Relaxed structures: BaAl2SnO6

In BaAl2SnO6, every Al atom was replaced by Sc, Fe or Ga. Each began in the structure of BaAl2SnO6, and the atoms and the lattice relaxed within its symmetry.

BaAl2SnO6 (P4/mmm), unstable to distortion according to a learned potential, relaxed in MS-PBEl (VASP):
{"group": "P4/mmm", "cell": {"a": 3.824, "c": 7.431}, "sites": [["Al", "2g", 0, 0, 0.2407], ["Ba", "1d", 0.5, 0.5, 0.5], ["O", "1a", 0, 0, 0], ["O", "1b", 0, 0, 0.5], ["O", "4i", 0, 0.5, 0.2174], ["Sn", "1c", 0.5, 0.5, 0]]}

BaSc2SnO6 (P4/mmm), unstable to distortion according to a learned potential, relaxed in r2SCAN (VASP):
{"group": "P4/mmm", "cell": {"a": 4.097, "c": 8.134}, "sites": [["Ba", "1d", 0.5, 0.5, 0.5], ["O", "1a", 0, 0, 0], ["O", "1b", 0, 0, 0.5], ["O", "4i", 0, 0.5, 0.2163], ["Sc", "2g", 0, 0, 0.2431], ["Sn", "1c", 0.5, 0.5, 0]]}

BaSc2SnO6 (P4/mmm), unstable to distortion according to a learned potential, relaxed in MS-PBEl (VASP):
{"group": "P4/mmm", "cell": {"a": 4.145, "c": 8.225}, "sites": [["Ba", "1d", 0.5, 0.5, 0.5], ["O", "1a", 0, 0, 0], ["O", "1b", 0, 0, 0.5], ["O", "4i", 0, 0.5, 0.2239], ["Sc", "2g", 0, 0, 0.2439], ["Sn", "1c", 0.5, 0.5, 0]]}

BaFe2SnO6 (P4/mmm), spin-polarized, unstable to distortion according to a learned potential, relaxed in r2SCAN (VASP):
{"group": "P4/mmm", "cell": {"a": 3.893, "c": 7.73}, "sites": [["Ba", "1d", 0.5, 0.5, 0.5], ["Fe", "2g", 0, 0, 0.2449], ["O", "1a", 0, 0, 0], ["O", "1b", 0, 0, 0.5], ["O", "4i", 0, 0.5, 0.2371], ["Sn", "1c", 0.5, 0.5, 0]]}

BaFe2SnO6 (P4/mmm), spin-polarized, unstable to distortion according to a learned potential, relaxed in MS-PBEl (VASP):
{"group": "P4/mmm", "cell": {"a": 3.91, "c": 7.757}, "sites": [["Ba", "1d", 0.5, 0.5, 0.5], ["Fe", "2g", 0, 0, 0.2447], ["O", "1a", 0, 0, 0], ["O", "1b", 0, 0, 0.5], ["O", "4i", 0, 0.5, 0.2386], ["Sn", "1c", 0.5, 0.5, 0]]}

BaGa2SnO6 (P4/mmm), unstable to distortion according to a learned potential, relaxed in PBEsol (VASP):
{"group": "P4/mmm", "cell": {"a": 3.897, "c": 7.621}, "sites": [["Ba", "1d", 0.5, 0.5, 0.5], ["Ga", "2g", 0, 0, 0.2445], ["O", "1a", 0, 0, 0], ["O", "1b", 0, 0, 0.5], ["O", "4i", 0, 0.5, 0.2135], ["Sn", "1c", 0.5, 0.5, 0]]}

BaGa2SnO6 (P4/mmm), unstable to distortion according to a learned potential, relaxed in MS-PBEl (VASP):
{"group": "P4/mmm", "cell": {"a": 3.94, "c": 7.644}, "sites": [["Ba", "1d", 0.5, 0.5, 0.5], ["Ga", "2g", 0, 0, 0.2422], ["O", "1a", 0, 0, 0], ["O", "1b", 0, 0, 0.5], ["O", "4i", 0, 0.5, 0.2117], ["Sn", "1c", 0.5, 0.5, 0]]}

BaSc2SnO6 (P4/mmm), held on the lattice of BaAl2SnO6, relaxed in r2SCAN (VASP):
{"group": "P4/mmm", "cell": {"a": 3.801, "c": 7.379}, "sites": [["Ba", "1d", 0.5, 0.5, 0.5], ["O", "1a", 0, 0, 0], ["O", "1b", 0, 0, 0.5], ["O", "4i", 0, 0.5, 0.2041], ["Sc", "2g", 0, 0, 0.2463], ["Sn", "1c", 0.5, 0.5, 0]]}

BaSc2SnO6 (P4/mmm), held on the lattice of BaAl2SnO6, relaxed in MS-PBEl (VASP):
{"group": "P4/mmm", "cell": {"a": 3.824, "c": 7.431}, "sites": [["Ba", "1d", 0.5, 0.5, 0.5], ["O", "1a", 0, 0, 0], ["O", "1b", 0, 0, 0.5], ["O", "4i", 0, 0.5, 0.2063], ["Sc", "2g", 0, 0, 0.2468], ["Sn", "1c", 0.5, 0.5, 0]]}
